Relaxed structures: Rh2Ga2Ge

In Rh2Ga2Ge, a fraction x of the Ga atoms was replaced by Al. Every composition used one cell of 10 atoms with 4 of these sites, and the atoms and the lattice relaxed.

Rh2Ga2Ge (C2/m), relaxed in r2SCAN (VASP):
{"group": "C2/m", "cell": {"a": 7.164, "b": 4.138, "c": 5.242, "beta": 90.0}, "sites": [["Ga", "4i", 0.1668, 0.5, 0.3693], ["Ge", "2a", 0, 0, 0], ["Rh", "4i", 0.1666, 0.5, 0.8493]]}

Rh2Ga2Ge (C2/m), relaxed in PBEsol (GPAW):
{"group": "C2/m", "cell": {"a": 7.166, "b": 4.137, "c": 5.22, "beta": 90.0}, "sites": [["Ga", "4i", 0.1668, 0.5, 0.632], ["Ge", "2a", 0, 0, 0], ["Rh", "4i", 0.1667, 0.5, 0.15]]}

Rh4AlGa3Ge2 (Cm), relaxed in PBEsol (GPAW):
{"group": "Cm", "cell": {"a": 12.646, "b": 4.131, "c": 7.156, "beta": 124.46}, "sites": [["Al", "2a", 0.3184, 0.5, 0.4858], ["Ga", "2a", 0.184, 0.5, 0.0184], ["Ga", "2a", 0.1841, 0, 0.5161], ["Ga", "2a", 0.3155, 0, 0.9815], ["Ge", "2a", 0.0015, 0, 0.0008], ["Ge", "2a", 0.4962, 0, 0.4968], ["Rh", "2a", 0.0739, 0, 0.7399], ["Rh", "2a", 0.0768, 0.5, 0.2441], ["Rh", "2a", 0.4246, 0, 0.7587], ["Rh", "2a", 0.425, 0.5, 0.2578]]}

Rh2AlGaGe (Cm), relaxed in r2SCAN (VASP):
{"group": "Cm", "cell": {"a": 7.155, "b": 4.131, "c": 5.205, "beta": 90.0}, "sites": [["Al", "2a", 0.1668, 0.5, 0.3642], ["Ga", "2a", 0.3333, 0, 0.6308], ["Ge", "2a", 0.5, 0.5, 0.0062], ["Rh", "2a", 0.1665, 0.5, 0.848], ["Rh", "2a", 0.3334, 0, 0.1509]]}

Rh2AlGaGe (Cm), relaxed in PBEsol (GPAW):
{"group": "Cm", "cell": {"a": 7.155, "b": 4.13, "c": 5.199, "beta": 90.01}, "sites": [["Al", "2a", 0.1667, 0.5, 0.364], ["Ga", "2a", 0.3333, 0, 0.6319], ["Ge", "2a", 0.5, 0.5, 0.005], ["Rh", "2a", 0.1666, 0.5, 0.849], ["Rh", "2a", 0.3334, 0, 0.1501]]}

Rh4Al3GaGe2 (Cm), relaxed in PBEsol (GPAW):
{"group": "Cm", "cell": {"a": 12.605, "b": 4.131, "c": 7.157, "beta": 124.59}, "sites": [["Al", "2a", 0.1817, 0.5, 0.3485], ["Al", "2a", 0.1819, 0, 0.8484], ["Al", "2a", 0.3186, 0.5, 0.1514], ["Ga", "2a", 0.3157, 0, 0.6496], ["Ge", "2a", 0.0051, 0, 0.0057], ["Ge", "2a", 0.4976, 0, 0.497], ["Rh", "2a", 0.0738, 0, 0.4079], ["Rh", "2a", 0.0773, 0.5, 0.9101], ["Rh", "2a", 0.424, 0, 0.089], ["Rh", "2a", 0.4243, 0.5, 0.5924]]}

Rh2Al2Ge (C2/m), relaxed in r2SCAN (VASP):
{"group": "C2/m", "cell": {"a": 7.168, "b": 4.137, "c": 5.171, "beta": 90.0}, "sites": [["Al", "4i", 0.1667, 0.5, 0.6374], ["Ge", "2a", 0, 0, 0], ["Rh", "4i", 0.1666, 0.5, 0.1535]]}

Rh2Al2Ge (C2/m), relaxed in PBEsol (GPAW):
{"group": "C2/m", "cell": {"a": 7.163, "b": 4.134, "c": 5.176, "beta": 90.0}, "sites": [["Al", "4i", 0.1667, 0.5, 0.6369], ["Ge", "2a", 0, 0, 0], ["Rh", "4i", 0.1666, 0.5, 0.1521]]}
